Relaxed structures: YMnRuGe2

In YMnRuGe2, a fraction x of the Ru atoms was replaced by Ir. Every composition used one cell of 10 atoms with 2 of these sites, and the atoms and the lattice relaxed.

YMnRuGe2 (F222), spin-polarized, relaxed in r2SCAN:
{"group": "F222", "cell": {"a": 5.691, "b": 5.692, "c": 10.74}, "sites": [["Ge", "8g", 0, 0, 0.3819], ["Mn", "4d", 0.25, 0.25, 0.75], ["Ru", "4c", 0.25, 0.25, 0.25], ["Y", "4a", 0, 0, 0]]}

YMnRuGe2 (F222), spin-polarized, relaxed in PBEsol:
{"group": "F222", "cell": {"a": 5.646, "b": 5.647, "c": 10.546}, "sites": [["Ge", "8g", 0, 0, 0.3807], ["Mn", "4d", 0.25, 0.25, 0.75], ["Ru", "4c", 0.25, 0.25, 0.25], ["Y", "4a", 0, 0, 0]]}

YMnRuGe2 (F222), spin-polarized, relaxed in HSE06:
{"group": "F222", "cell": {"a": 5.687, "b": 5.688, "c": 10.882}, "sites": [["Ge", "8g", 0, 0, 0.3842], ["Mn", "4c", 0.25, 0.25, 0.25], ["Ru", "4d", 0.25, 0.25, 0.75], ["Y", "4a", 0, 0, 0]]}

YMnRuGe2 (F222), spin-polarized, relaxed in HSE12:
{"group": "F222", "cell": {"a": 5.688, "b": 5.689, "c": 10.915}, "sites": [["Ge", "8g", 0, 0, 0.3852], ["Mn", "4c", 0.25, 0.25, 0.25], ["Ru", "4d", 0.25, 0.25, 0.75], ["Y", "4a", 0, 0, 0]]}

Y2Mn2IrRuGe4 (C222), spin-polarized, relaxed in PBEsol:
{"group": "C222", "cell": {"a": 5.642, "b": 10.574, "c": 5.641}, "sites": [["Ge", "8l", 0.2468, 0.3678, 0.2476], ["Ir", "2d", 0, 0, 0.5], ["Mn", "2a", 0, 0, 0], ["Mn", "2c", 0, 0.5, 0.5], ["Ru", "2b", 0, 0.5, 0], ["Y", "4k", 0.25, 0.25, 0.7482]]}

Y2Mn2IrRuGe4 (C222), spin-polarized, relaxed in HSE06:
{"group": "C222", "cell": {"a": 5.707, "b": 10.826, "c": 5.708}, "sites": [["Ge", "8l", 0.2466, 0.3649, 0.2473], ["Ir", "2d", 0, 0, 0.5], ["Mn", "2a", 0, 0, 0], ["Mn", "2c", 0, 0.5, 0.5], ["Ru", "2b", 0, 0.5, 0], ["Y", "4k", 0.25, 0.25, 0.7487]]}

Y2Mn2IrRuGe4 (C222), spin-polarized, relaxed in HSE12:
{"group": "C222", "cell": {"a": 5.711, "b": 10.856, "c": 5.708}, "sites": [["Ge", "8l", 0.2468, 0.364, 0.2473], ["Ir", "2d", 0, 0, 0.5], ["Mn", "2a", 0, 0, 0], ["Mn", "2c", 0, 0.5, 0.5], ["Ru", "2b", 0, 0.5, 0], ["Y", "4k", 0.25, 0.25, 0.7489]]}

YMnIrGe2 (F222), spin-polarized, relaxed in r2SCAN:
{"group": "F222", "cell": {"a": 5.728, "b": 5.73, "c": 10.675}, "sites": [["Ge", "8g", 0, 0, 0.3845], ["Ir", "4d", 0.25, 0.25, 0.75], ["Mn", "4c", 0.25, 0.25, 0.25], ["Y", "4a", 0, 0, 0]]}

YMnIrGe2 (F222), spin-polarized, relaxed in PBEsol:
{"group": "F222", "cell": {"a": 5.639, "b": 5.64, "c": 10.576}, "sites": [["Ge", "8g", 0, 0, 0.3833], ["Ir", "4d", 0.25, 0.25, 0.75], ["Mn", "4c", 0.25, 0.25, 0.25], ["Y", "4a", 0, 0, 0]]}

YMnIrGe2 (F222), spin-polarized, relaxed in HSE06:
{"group": "F222", "cell": {"a": 5.755, "b": 5.76, "c": 10.704}, "sites": [["Ge", "8g", 0, 0, 0.3851], ["Ir", "4c", 0.25, 0.25, 0.25], ["Mn", "4d", 0.25, 0.25, 0.75], ["Y", "4a", 0, 0, 0]]}
